Relaxed structures: MgPdAu6

Films of MgPdAu6 with (110) faces were cut to different thicknesses. Each has the bulk's composition, and bare surfaces. Indices refer to the conventional cell of the ordered crystal (Fmmm). The in-plane lattice was held at the bulk's, and all atoms relaxed.

MgPdAu6 (Fmmm), relaxed in PBEsol:
{"group": "Fmmm", "cell": {"a": 5.716, "b": 8.092, "c": 11.501}, "sites": [["Au", "8i", 0, 0, 0.2524], ["Au", "16j", 0.25, 0.25, 0.1226], ["Mg", "4a", 0, 0, 0], ["Pd", "4b", 0, 0, 0.5]]}

The (110) surface of MgPdAu6 (Fmmm), 4.7 Å film, relaxed in r2SCAN:
16
Lattice="11.6202 0 0 0 4.9868 0 0 0 15.3343" pbc="T T F"
Au 2.87 1.641 6.399
Au 8.75 1.641 6.399
Au 1.422 4.101 6.386
Au 10.198 4.101 6.386
Au 4.334 4.166 6.46
Au 7.287 4.166 6.46
Pd 0 1.645 6.598
Mg 5.81 1.637 6.617
Mg 0 3.344 8.717
Pd 5.81 3.335 8.736
Au 1.477 0.814 8.874
Au 10.144 0.814 8.874
Au 4.388 0.88 8.948
Au 7.232 0.88 8.948
Au 2.94 3.34 8.935
Au 8.68 3.34 8.935

The (110) surface of MgPdAu6 (Fmmm), 4.7 Å film, relaxed in PBEsol:
16
Lattice="11.5008 0 0 0 4.9539 0 0 0 15.3343" pbc="T T F"
Au 2.827 1.645 6.437
Au 8.674 1.645 6.437
Au 1.406 4.09 6.426
Au 10.095 4.09 6.426
Au 4.281 4.151 6.479
Au 7.22 4.151 6.479
Pd 0 1.641 6.613
Mg 5.75 1.646 6.573
Pd 5.75 3.307 8.721
Mg 0 3.302 8.761
Au 1.47 0.797 8.856
Au 10.031 0.797 8.856
Au 4.345 0.858 8.908
Au 7.156 0.858 8.908
Au 2.924 3.303 8.897
Au 8.577 3.303 8.897

The (110) surface of MgPdAu6 (Fmmm), 7.0 Å film, relaxed in r2SCAN:
24
Lattice="11.6202 0 0 0 4.9868 0 0 0 17.6687" pbc="T T F"
Au 2.893 1.612 6.444
Mg 5.81 1.621 6.44
Au 8.727 1.612 6.444
Au 4.376 4.108 6.442
Au 7.244 4.108 6.442
Au 1.423 4.093 6.474
Au 10.197 4.093 6.474
Pd 0 1.63 6.587
Au 1.443 0.827 8.834
Au 4.408 0.827 8.834
Au 7.212 0.827 8.834
Au 10.178 0.827 8.834
Mg 0 3.321 8.834
Au 2.949 3.321 8.834
Pd 5.81 3.321 8.834
Au 8.672 3.321 8.834
Pd 0 0.024 11.082
Au 2.893 0.042 11.225
Mg 5.81 0.034 11.229
Au 8.727 0.042 11.225
Au 1.423 2.548 11.194
Au 4.376 2.533 11.226
Au 7.244 2.533 11.226
Au 10.197 2.548 11.194

The (110) surface of MgPdAu6 (Fmmm), 7.0 Å film, relaxed in PBEsol:
24
Lattice="11.5008 0 0 0 4.9539 0 0 0 17.6687" pbc="T T F"
Au 2.845 1.618 6.475
Mg 5.75 1.631 6.45
Au 8.656 1.618 6.475
Au 1.409 4.084 6.489
Au 4.317 4.097 6.486
Au 7.184 4.097 6.486
Au 10.091 4.084 6.489
Pd 0 1.627 6.595
Au 1.43 0.822 8.834
Au 4.355 0.822 8.834
Au 7.146 0.822 8.834
Au 10.07 0.822 8.834
Mg 0 3.299 8.834
Au 2.912 3.299 8.834
Pd 5.75 3.299 8.834
Au 8.589 3.299 8.834
Pd 0 0.016 11.074
Au 2.845 0.025 11.194
Mg 5.75 0.012 11.218
Au 8.656 0.025 11.194
Au 1.409 2.514 11.179
Au 4.317 2.5 11.183
Au 7.184 2.5 11.183
Au 10.091 2.514 11.179

The (110) surface of MgPdAu6 (Fmmm), 9.3 Å film, relaxed in r2SCAN:
32
Lattice="11.6202 0 0 0 4.9868 0 0 0 20.003" pbc="T T F"
Au 2.892 1.596 6.435
Mg 5.81 1.617 6.444
Au 8.729 1.596 6.435
Au 4.369 4.092 6.442
Au 7.251 4.092 6.442
Au 1.424 4.075 6.46
Au 10.196 4.075 6.46
Pd 0 1.604 6.597
Au 4.402 0.803 8.834
Au 7.218 0.803 8.834
Mg 0 3.299 8.787
Au 2.926 3.291 8.835
Pd 5.81 3.306 8.811
Au 8.694 3.291 8.835
Au 1.43 0.793 8.854
Au 10.19 0.793 8.854
Au 4.38 2.522 11.149
Au 7.24 2.522 11.149
Pd 0 0.008 11.192
Au 2.884 0.024 11.168
Mg 5.81 0.016 11.216
Au 8.736 0.024 11.168
Au 1.408 2.512 11.169
Au 10.212 2.512 11.169
Pd 5.81 1.71 13.406
Au 4.386 4.226 13.543
Au 7.234 4.226 13.543
Mg 0 1.697 13.559
Au 2.919 1.718 13.568
Au 8.702 1.718 13.568
Au 1.441 4.209 13.561
Au 10.179 4.209 13.561

The (110) surface of MgPdAu6 (Fmmm), 9.3 Å film, relaxed in PBEsol:
32
Lattice="11.5008 0 0 0 4.9539 0 0 0 20.003" pbc="T T F"
Au 2.837 1.622 6.482
Mg 5.75 1.64 6.456
Au 8.664 1.622 6.482
Au 1.408 4.086 6.497
Au 4.31 4.098 6.492
Au 7.191 4.098 6.492
Au 10.092 4.086 6.497
Pd 0 1.623 6.621
Au 4.349 0.816 8.831
Au 7.151 0.816 8.831
Mg 0 3.293 8.816
Au 2.897 3.284 8.848
Pd 5.75 3.296 8.815
Au 8.604 3.284 8.848
Au 1.419 0.803 8.869
Au 10.082 0.803 8.869
Au 4.331 2.489 11.134
Au 7.17 2.489 11.134
Au 2.854 0.009 11.155
Mg 5.75 0 11.187
Au 8.647 0.009 11.155
Au 1.401 2.477 11.172
Au 10.1 2.477 11.172
Pd 0 4.95 11.188
Pd 5.75 1.67 13.382
Mg 0 1.653 13.547
Au 2.913 1.67 13.521
Au 8.588 1.67 13.521
Au 1.441 4.149 13.511
Au 10.06 4.149 13.511
Au 4.342 4.161 13.506
Au 7.159 4.161 13.506

The (110) surface of MgPdAu6 (Fmmm), 11.7 Å film, relaxed in r2SCAN:
40
Lattice="11.6202 0 0 0 4.9868 0 0 0 22.3374" pbc="T T F"
Au 2.895 1.624 6.437
Mg 5.81 1.644 6.447
Au 8.725 1.624 6.437
Au 1.425 4.106 6.464
Au 4.371 4.123 6.453
Au 7.249 4.123 6.453
Au 10.196 4.106 6.464
Pd 0 1.639 6.575
Au 1.431 0.817 8.844
Au 4.397 0.821 8.837
Au 7.223 0.821 8.837
Au 10.189 0.817 8.844
Mg 0 3.317 8.779
Au 2.929 3.313 8.841
Pd 5.81 3.309 8.82
Au 8.691 3.313 8.841
Au 1.408 2.487 11.169
Au 4.396 2.487 11.169
Au 7.224 2.487 11.169
Au 10.212 2.487 11.169
Pd 0 4.981 11.169
Au 2.885 4.981 11.169
Mg 5.81 4.981 11.169
Au 8.735 4.981 11.169
Au 2.929 1.662 13.497
Pd 5.81 1.665 13.518
Au 8.691 1.662 13.497
Au 1.431 4.157 13.494
Au 4.397 4.154 13.5
Au 7.223 4.154 13.5
Au 10.189 4.157 13.494
Mg 0 1.658 13.558
Pd 0 3.336 15.762
Au 1.425 0.869 15.873
Au 4.371 0.852 15.884
Au 7.249 0.852 15.884
Au 10.196 0.869 15.873
Mg 5.81 3.331 15.89
Au 2.895 3.351 15.9
Au 8.725 3.351 15.9

The (110) surface of MgPdAu6 (Fmmm), 11.7 Å film, relaxed in PBEsol:
40
Lattice="11.5008 0 0 0 4.9539 0 0 0 22.3374" pbc="T T F"
Au 2.844 1.629 6.486
Mg 5.75 1.649 6.463
Au 8.657 1.629 6.486
Au 1.41 4.093 6.502
Au 4.313 4.11 6.506
Au 7.188 4.11 6.506
Au 10.09 4.093 6.502
Pd 0 1.632 6.606
Au 4.345 0.826 8.847
Au 7.156 0.826 8.847
Mg 0 3.3 8.807
Pd 5.75 3.296 8.836
Au 1.422 0.816 8.862
Au 10.079 0.816 8.862
Au 2.905 3.297 8.858
Au 8.596 3.297 8.858
Au 1.402 2.471 11.169
Au 4.345 2.471 11.169
Au 7.156 2.471 11.169
Au 10.099 2.471 11.169
Pd 0 4.948 11.169
Au 2.853 4.948 11.169
Mg 5.75 4.948 11.169
Au 8.647 4.948 11.169
Mg 0 1.642 13.53
Au 2.905 1.645 13.479
Pd 5.75 1.646 13.501
Au 8.596 1.645 13.479
Au 1.422 4.126 13.475
Au 4.345 4.116 13.49
Au 7.156 4.116 13.49
Au 10.079 4.126 13.475
Pd 0 3.31 15.731
Au 1.41 0.849 15.836
Au 4.313 0.832 15.831
Au 7.188 0.832 15.831
Au 10.09 0.849 15.836
Au 2.844 3.312 15.852
Mg 5.75 3.293 15.874
Au 8.657 3.312 15.852
